Relaxed structures: Cd4SSe3

In Cd4SSe3, one Cd atom in 16 (next to 1 S and 3 Se) was replaced by Al or Bi. All runs used one cell of 32 atoms, in which the atoms and the lattice relaxed.

Al substituting for Cd (next to 1 S and 3 Se) in Cd4SSe3 (Pmm2), 1 in 16, relaxed in r2SCAN:
32
Lattice="-8.5787 0.0029 -6.057 8.5787 0.0029 -6.057 0 -8.57 -6.0529" pbc="T T T"
Se 0 -8.538 -13.603
S 0 -4.068 -13.489
Cd -4.293 -6.358 -12.15
Cd 4.293 -6.358 -12.15
Cd 0 -6.322 -12.118
Al 0 -2.206 -12.15
Se -1.971 -2.191 -10.728
Se 1.971 -2.191 -10.728
Se -6.437 -6.357 -10.573
Se -2.144 -6.406 -10.58
Se 2.144 -6.406 -10.58
Se 6.437 -6.357 -10.573
Cd -2.107 0.004 -9.141
Cd 2.107 0.004 -9.141
Cd -2.113 -4.294 -8.992
Cd 2.113 -4.294 -8.992
Cd -6.419 -4.244 -8.954
Cd 6.419 -4.244 -8.954
S -4.263 -4.278 -7.589
S 0 -4.313 -7.562
S 4.263 -4.278 -7.589
Se -4.264 0.001 -7.591
Se 4.264 0.001 -7.591
Cd 0 -6.387 -6.06
Cd -4.314 -2.2 -6.123
Cd 0 -2.209 -6.097
Cd 4.314 -2.2 -6.123
Se -2.171 -2.19 -4.559
Se 2.171 -2.19 -4.559
Cd -2.148 -0.034 -3.044
Cd 2.148 -0.034 -3.044
Se 0 -0.183 -1.387

Al substituting for Cd (next to 1 S and 3 Se) in Cd4SSe3 (Pmm2), 1 in 16, relaxed in PBEsol:
32
Lattice="-8.5062 0.0039 -6.0084 8.5062 0.0039 -6.0084 0 -8.4934 -6.0029" pbc="T T T"
Cd -2.089 -8.487 -15.07
Cd 2.089 -8.487 -15.07
Se 0 -8.462 -13.491
S 0 -4.052 -13.396
Cd -4.257 -6.297 -12.051
Cd 4.257 -6.297 -12.051
Al 0 -2.185 -12.053
Cd 0 -6.262 -12.02
Se -1.972 -2.172 -10.629
Se 1.972 -2.172 -10.629
Se -6.381 -6.299 -10.488
Se -2.127 -6.348 -10.496
Se 2.127 -6.348 -10.496
Se 6.381 -6.299 -10.488
Cd -2.095 -4.257 -8.916
Cd 2.095 -4.257 -8.916
Cd -6.364 -4.205 -8.88
Cd 6.364 -4.205 -8.88
S 0 -4.272 -7.5
S -4.227 -4.241 -7.527
S 4.227 -4.241 -7.527
Se -4.228 0.004 -7.529
Se 4.228 0.004 -7.529
Cd -4.277 -2.18 -6.075
Cd 4.277 -2.18 -6.075
Cd 0 -6.324 -6.007
Cd 0 -2.189 -6.047
Se -2.151 -2.171 -4.523
Se 2.151 -2.171 -4.523
Cd -2.131 -0.033 -3.02
Cd 2.131 -0.033 -3.02
Se 0 -0.161 -1.387

Al substituting for Cd (next to 1 S and 3 Se) in Cd4SSe3 (Pmm2), 1 in 16, relaxed in HSE06:
32
Lattice="-8.5857 -0.0066 -6.0692 8.5857 -0.0066 -6.0692 0 -8.6004 -6.0785" pbc="T T T"
Se -4.266 -8.607 -13.683
Se 4.266 -8.607 -13.683
Se 0 -8.579 -13.643
S 0 -4.101 -13.524
Cd -4.297 -6.393 -12.184
Cd 0 -6.36 -12.153
Cd 4.297 -6.393 -12.184
Al 0 -2.235 -12.183
Se -1.972 -2.21 -10.754
Se 1.972 -2.21 -10.754
Se -6.441 -6.388 -10.604
Se -2.146 -6.439 -10.608
Se 2.146 -6.439 -10.608
Se 6.441 -6.388 -10.604
Cd -2.106 -0.009 -9.16
Cd 2.106 -0.009 -9.16
Cd -6.421 -4.271 -8.982
Cd -2.11 -4.324 -9.021
Cd 2.11 -4.324 -9.021
Cd 6.421 -4.271 -8.982
S -4.262 -4.298 -7.61
S 0 -4.331 -7.579
S 4.262 -4.298 -7.61
Cd 0 -6.412 -6.075
Cd -4.318 -2.216 -6.144
Cd 0 -2.223 -6.111
Cd 4.318 -2.216 -6.144
Se -2.174 -2.198 -4.571
Se 2.174 -2.198 -4.571
Cd -2.155 -0.044 -3.049
Cd 2.155 -0.044 -3.049
Se 0 -0.183 -1.389

Bi substituting for Cd (next to 1 S and 3 Se) in Cd4SSe3 (Pmm2), 1 in 16, relaxed in r2SCAN:
32
Lattice="-8.635 -0.0094 -6.1201 8.635 -0.0094 -6.1201 0 -8.6971 -6.1335" pbc="T T T"
Cd -2.166 -8.653 -15.294
Cd 2.166 -8.653 -15.294
S 0 -4.547 -13.898
Se -4.328 -8.705 -13.762
Se 4.328 -8.705 -13.762
Cd 0 -6.555 -12.264
Cd -4.309 -6.467 -12.3
Cd 4.309 -6.467 -12.3
Bi 0 -2.274 -12.338
Se -6.459 -6.501 -10.732
Se -2.163 -6.465 -10.726
Se 2.163 -6.465 -10.726
Se 6.459 -6.501 -10.732
Se -2.255 -2.218 -10.625
Se 2.255 -2.218 -10.625
Cd -2.215 -8.682 -9.277
Cd 2.215 -8.682 -9.277
Cd -6.415 -4.386 -9.131
Cd 6.415 -4.386 -9.131
Cd -2.158 -4.409 -9.035
Cd 2.158 -4.409 -9.035
Se 0 -8.537 -7.745
S -4.318 -4.353 -7.649
S 4.318 -4.353 -7.649
S 0 -4.332 -7.649
Se 0 -0.045 -7.636
Cd -4.261 -2.251 -6.189
Cd 4.261 -2.251 -6.189
Cd 0 -6.377 -6.12
Cd 0 -2.257 -6.141
Se -2.153 -2.221 -4.574
Se 2.153 -2.221 -4.574

Bi substituting for Cd (next to 1 S and 3 Se) in Cd4SSe3 (Pmm2), 1 in 16, relaxed in PBEsol:
32
Lattice="-8.5623 -0.0087 -6.0652 8.5623 -0.0087 -6.0652 0 -8.6199 -6.0776" pbc="T T T"
Cd -2.147 -8.572 -15.159
Cd 2.147 -8.572 -15.159
S 0 -4.506 -13.773
Se -4.291 -8.625 -13.638
Se 4.291 -8.625 -13.638
Cd 0 -6.493 -12.155
Cd -4.273 -6.407 -12.188
Cd 4.273 -6.407 -12.188
Bi 0 -2.255 -12.206
Se -6.406 -6.439 -10.636
Se -2.144 -6.411 -10.63
Se 2.144 -6.411 -10.63
Se 6.406 -6.439 -10.636
Se -2.255 -2.199 -10.523
Se 2.255 -2.199 -10.523
Cd -2.194 -8.608 -9.19
Cd 2.194 -8.608 -9.19
Cd -2.139 -4.372 -8.954
Cd 2.139 -4.372 -8.954
Cd -6.363 -4.342 -9.045
Cd 6.363 -4.342 -9.045
Se 0 -8.46 -7.673
S -4.281 -4.317 -7.583
S 0 -4.293 -7.584
S 4.281 -4.317 -7.583
Se 0 -0.045 -7.569
Cd 0 -6.319 -6.068
Cd -4.221 -2.232 -6.14
Cd 0 -2.238 -6.089
Cd 4.221 -2.232 -6.14
Se -2.134 -2.201 -4.535
Se 2.134 -2.201 -4.535
